Relaxed structures: Sc3InC

In Sc3InC, one In atom in 7 was replaced by Al, Ge or Tl. All runs used one cell of 35 atoms, in which the atoms and the lattice relaxed.

Sc3InC (R-3m), relaxed in r2SCAN:
{"group": "R-3m", "cell": {"a": 6.424, "c": 7.869}, "sites": [["C", "3b", 0, 0, 0.5], ["In", "3a", 0, 0, 0], ["Sc", "9e", 0, 0.5, 0]]}

Sc3InC (started in R-3m), relaxed in PBEsol:
{"group": "Pm-3m", "cell": {"a": 4.502}, "sites": [["C", "1b", 0.5, 0.5, 0.5], ["In", "1a", 0, 0, 0], ["Sc", "3c", 0, 0.5, 0.5]]}

Sc3InC (started in R-3m), relaxed in r2SCAN+SOC:
{"group": "Pm-3m", "cell": {"a": 4.542}, "sites": [["C", "1b", 0.5, 0.5, 0.5], ["In", "1a", 0, 0, 0], ["Sc", "3c", 0, 0.5, 0.5]]}

Al substituting for In in Sc3InC (R-3m), 1 in 7, relaxed in r2SCAN:
{"group": "R-3", "cell": {"a": 16.975, "c": 7.859}, "sites": [["Al", "3a", 0, 0, 0], ["C", "3b", 0, 0, 0.5], ["C", "18f", 0.0476, 0.2379, 0.1666], ["In", "18f", 0.0476, 0.2381, 0.6665], ["Sc", "9e", 0, 0.5, 0], ["Sc", "18f", 0.0236, 0.1184, 0.3319], ["Sc", "18f", 0.0237, 0.6188, 0.3337], ["Sc", "18f", 0.071, 0.8579, 0.0001]]}

Al substituting for In in Sc3InC (R-3m), 1 in 7, relaxed in PBEsol:
{"group": "R-3", "cell": {"a": 16.827, "c": 7.79}, "sites": [["Al", "3a", 0, 0, 0], ["C", "3b", 0, 0, 0.5], ["C", "18f", 0.0476, 0.2379, 0.1666], ["In", "18f", 0.0476, 0.2381, 0.6665], ["Sc", "9e", 0, 0.5, 0], ["Sc", "18f", 0.0236, 0.1185, 0.332], ["Sc", "18f", 0.0237, 0.6188, 0.3337], ["Sc", "18f", 0.071, 0.8579, 0.0001]]}

Ge substituting for In in Sc3InC (R-3m), 1 in 7, relaxed in r2SCAN:
{"group": "R-3", "cell": {"a": 16.938, "c": 7.842}, "sites": [["C", "3b", 0, 0, 0.5], ["C", "18f", 0.0474, 0.2373, 0.1663], ["Ge", "3a", 0, 0, 0], ["In", "18f", 0.0476, 0.238, 0.6664], ["Sc", "9e", 0, 0.5, 0], ["Sc", "18f", 0.0236, 0.1184, 0.3319], ["Sc", "18f", 0.0237, 0.6186, 0.3341], ["Sc", "18f", 0.0709, 0.8582, 0.0001]]}

Ge substituting for In in Sc3InC (R-3m), 1 in 7, relaxed in PBEsol:
{"group": "R-3", "cell": {"a": 16.788, "c": 7.772}, "sites": [["C", "3b", 0, 0, 0.5], ["C", "18f", 0.0474, 0.2374, 0.1664], ["Ge", "3a", 0, 0, 0], ["In", "18f", 0.0476, 0.238, 0.6663], ["Sc", "9e", 0, 0.5, 0], ["Sc", "18f", 0.0236, 0.1183, 0.3317], ["Sc", "18f", 0.0237, 0.6186, 0.3341], ["Sc", "18f", 0.0709, 0.8582, 0.0001]]}

Tl substituting for In in Sc3InC (R-3m), 1 in 7, relaxed in r2SCAN:
{"group": "R-3", "cell": {"a": 16.993, "c": 7.868}, "sites": [["C", "3b", 0, 0, 0.5], ["C", "18f", 0.0476, 0.2381, 0.1666], ["In", "18f", 0.0477, 0.2381, 0.6665], ["Sc", "9e", 0, 0.5, 0], ["Sc", "18f", 0.0238, 0.619, 0.3334], ["Sc", "18f", 0.0238, 0.119, 0.3333], ["Sc", "18f", 0.0714, 0.8572, 0], ["Tl", "3a", 0, 0, 0]]}

Tl substituting for In in Sc3InC (R-3m), 1 in 7, relaxed in PBEsol:
{"group": "R-3", "cell": {"a": 16.844, "c": 7.798}, "sites": [["C", "3b", 0, 0, 0.5], ["C", "18f", 0.0476, 0.2381, 0.1667], ["In", "18f", 0.0477, 0.2381, 0.6665], ["Sc", "9e", 0, 0.5, 0], ["Sc", "18f", 0.0238, 0.619, 0.3334], ["Sc", "18f", 0.0238, 0.1191, 0.3334], ["Sc", "18f", 0.0714, 0.8571, 0], ["Tl", "3a", 0, 0, 0]]}

Tl substituting for In in Sc3InC (R-3m), 1 in 7, relaxed in r2SCAN+SOC:
{"group": "R-3", "cell": {"a": 16.988, "c": 7.865}, "sites": [["C", "3b", 0, 0, 0.5], ["C", "18f", 0.0476, 0.238, 0.1666], ["In", "18f", 0.0477, 0.2382, 0.6664], ["Sc", "9e", 0, 0.5, 0], ["Sc", "18f", 0.0238, 0.619, 0.3335], ["Sc", "18f", 0.0238, 0.119, 0.3332], ["Sc", "18f", 0.0713, 0.8573, 0.0001], ["Tl", "3a", 0, 0, 0]]}
